Relaxed structures: CaCuAuSn2

The Au and Cu atoms of CaCuAuSn2 were arranged in different patterns on the sites that they share. All patterns used one cell of 20 atoms with 8 of these sites, and the atoms and the lattice relaxed.

CaCuAuSn2 (P2/c), relaxed in r2SCAN:
{"group": "P2/c", "cell": {"a": 4.945, "b": 8.765, "c": 11.133, "beta": 108.74}, "sites": [["Au", "4g", 0.1599, 0.3661, 0.9977], ["Ca", "2e", 0, 0.1244, 0.75], ["Ca", "2e", 0, 0.3733, 0.25], ["Cu", "4g", 0.1314, 0.1181, 0.485], ["Sn", "4g", 0.4236, 0.362, 0.6123], ["Sn", "4g", 0.443, 0.1084, 0.1106]]}

CaCuAuSn2 (P2/c), relaxed in PBEsol:
{"group": "P2/c", "cell": {"a": 4.942, "b": 8.684, "c": 11.03, "beta": 109.13}, "sites": [["Au", "4g", 0.1598, 0.3669, 0.9976], ["Ca", "2e", 0, 0.1248, 0.75], ["Ca", "2e", 0, 0.3741, 0.25], ["Cu", "4g", 0.1274, 0.1181, 0.4824], ["Sn", "4g", 0.4255, 0.3598, 0.6116], ["Sn", "4g", 0.446, 0.1076, 0.1105]]}

CaCuAuSn2 (Cm), relaxed in r2SCAN:
{"group": "Cm", "cell": {"a": 11.111, "b": 4.36, "c": 4.983, "beta": 108.55}, "sites": [["Au", "2a", 0.2566, 0, 0.8632], ["Ca", "2a", 0.4967, 0.5, 0.9982], ["Cu", "2a", 0.2383, 0.5, 0.1483], ["Sn", "2a", 0.1385, 0.5, 0.5562], ["Sn", "2a", 0.3613, 0, 0.4341]]}

CaCuAuSn2 (Cm), relaxed in PBEsol:
{"group": "Cm", "cell": {"a": 11.002, "b": 4.324, "c": 4.983, "beta": 108.96}, "sites": [["Au", "2a", 0.2576, 0, 0.8648], ["Ca", "2a", 0.497, 0.5, 0.9998], ["Cu", "2a", 0.237, 0.5, 0.1454], ["Sn", "2a", 0.1389, 0.5, 0.5533], ["Sn", "2a", 0.3609, 0, 0.4367]]}

CaCuAuSn2 (P-1), relaxed in PBEsol:
{"group": "P-1", "cell": {"a": 4.935, "b": 8.717, "c": 10.426, "alpha": 90.27, "beta": 96.47, "gamma": 90.64}, "sites": [["Au", "2i", 0.083, 0.7587, 0.2554], ["Au", "2i", 0.4058, 0.4934, 0.2508], ["Ca", "1a", 0, 0, 0], ["Ca", "1c", 0, 0.5, 0], ["Ca", "2i", 0.4624, 0.2511, 0.5058], ["Cu", "2i", 0.0983, 0.2436, 0.23], ["Cu", "2i", 0.3864, 0.0101, 0.2686], ["Sn", "2i", 0.0731, 0.5202, 0.6379], ["Sn", "2i", 0.0969, 0.9766, 0.6382], ["Sn", "2i", 0.4219, 0.7662, 0.8635], ["Sn", "2i", 0.4374, 0.2318, 0.8573]]}

CaCuAuSn2 (P1), relaxed in PBEsol:
20
Lattice="-0.6503 4.9069 0.0024 0.0073 0.0053 8.6789 10.4858 0.0819 0.0088" pbc="T T T"
Sn 6.731 0.394 0.018
Sn 1.01 2.767 2.149
Au 2.554 0.386 2.165
Ca 4.88 2.567 2.183
Cu 7.413 4.443 2.231
Sn 8.685 2.096 2.314
Sn 6.718 0.428 4.319
Cu 7.306 3.036 4.334
Ca -0.628 4.855 4.319
Au 2.442 2.051 4.413
Sn 3.243 4.624 4.515
Sn 8.671 2.076 6.357
Cu 7.409 4.44 6.44
Cu 2.327 0.513 6.514
Ca 4.988 2.428 6.497
Sn 0.969 2.926 6.533
Sn 3.28 4.635 8.504
Au 2.503 2.061 8.604
Ca 10.445 0.217 8.685
Au 7.493 3.006 8.675
